Cubic HfPdAgGa from first principles

This crystal was modelled from HfPdCuGa (F-43m) by replacing Cu by Ag.

Structure relaxed by r2SCAN in our DFT code. Relaxed separately: PBEsol (our DFT code).

Computing times, on virtual CPUs of a shared AMD EPYC server
Method | k-points | One run
r2SCAN (our DFT code) | 11×11×11 | 43 s on 1 CPU
PBEsol (our DFT code) | 11×11×11 | 24 s on 1 CPU
r2SCAN+rVV10 (our DFT code) | 11×11×11 | 25 s on 1 CPU
HSE06 (our DFT code) | 9×9×9 | 62 s on 6 CPUs
HISS (our DFT code) | 9×9×9 | 49 s on 6 CPUs
One run is the wall time to compute the 4-atom cell from scratch, at fixed geometry with those k-points, plus any analysis of its bands, orbitals and charges, which differs between methods.

A machine-learned potential finds that this structure, once disturbed, distorts and gains at least 7 meV per atom. The plasma energy is the unscreened one, from the bands' slopes on the Fermi surface, which was sampled on a fine grid of its own, and not on the k-mesh. It is not the plasmon's energy, which is shifted by transitions between bands. Among metals that have been measured, Drude fits to optical data mostly come within 10% of such values for simple and noble metals. They are up to about 40% lower for transition metals and their compounds, and lower still for strongly correlated ones. Spin-orbit coupling can matter with Hf: in tests on metals with 5d elements, it lowered the plasma energy by 5% typically and 17% at most. The product ρλ of resistivity and mean free path follows from the Fermi surface alone, which was sampled on a fine grid of its own, and not on the k-mesh. It assumes one mean free path λ for all electrons, and gives neither ρ nor λ by itself. The smaller it is, the less resistivity a thin film's or wire's surfaces add. As a guide to real films it is rough: among metals that have been measured, fits to resistivity against thickness match it for some, and are larger for most, at times tenfold. Spin-orbit coupling can matter with Hf: in tests on W and Pt, it raised ρλ by 10 to 25%.

data_HfPdAgGa
_symmetry_space_group_name_H-M 'F-43m'
_symmetry_Int_Tables_number 216
_cell_length_a 6.455
_cell_length_b 6.455
_cell_length_c 6.455
_cell_angle_alpha 90
_cell_angle_beta 90
_cell_angle_gamma 90
loop_
_atom_site_label
_atom_site_fract_x
_atom_site_fract_y
_atom_site_fract_z
Ag1 0.25 0.25 0.75
Ga1 0 0 0.5
Pd1 0.25 0.25 0.25
Hf1 0 0 0

Property | Method and value
Formation energy (eV/atom) | r2SCAN gives −0.397, PBEsol gives −0.428
Volume per atom (Å³) | r2SCAN gives 16.81, PBEsol gives 16.53
Drude plasma energy (mean over directions), in eV | r2SCAN gives 4.30, PBEsol gives 4.28
Resistivity times mean free path, ρλ (mean over directions), in 10⁻¹⁶ Ω m² | r2SCAN gives 16.2, PBEsol gives 15.7

It has no band gap in r2SCAN. It has none in HSE06 or HISS either. VdW-DF2 in the program VASP disagrees on the volume per atom, giving 18.70 Å³.

At 0 K, PBEsol finds almost no stiffness against one strain.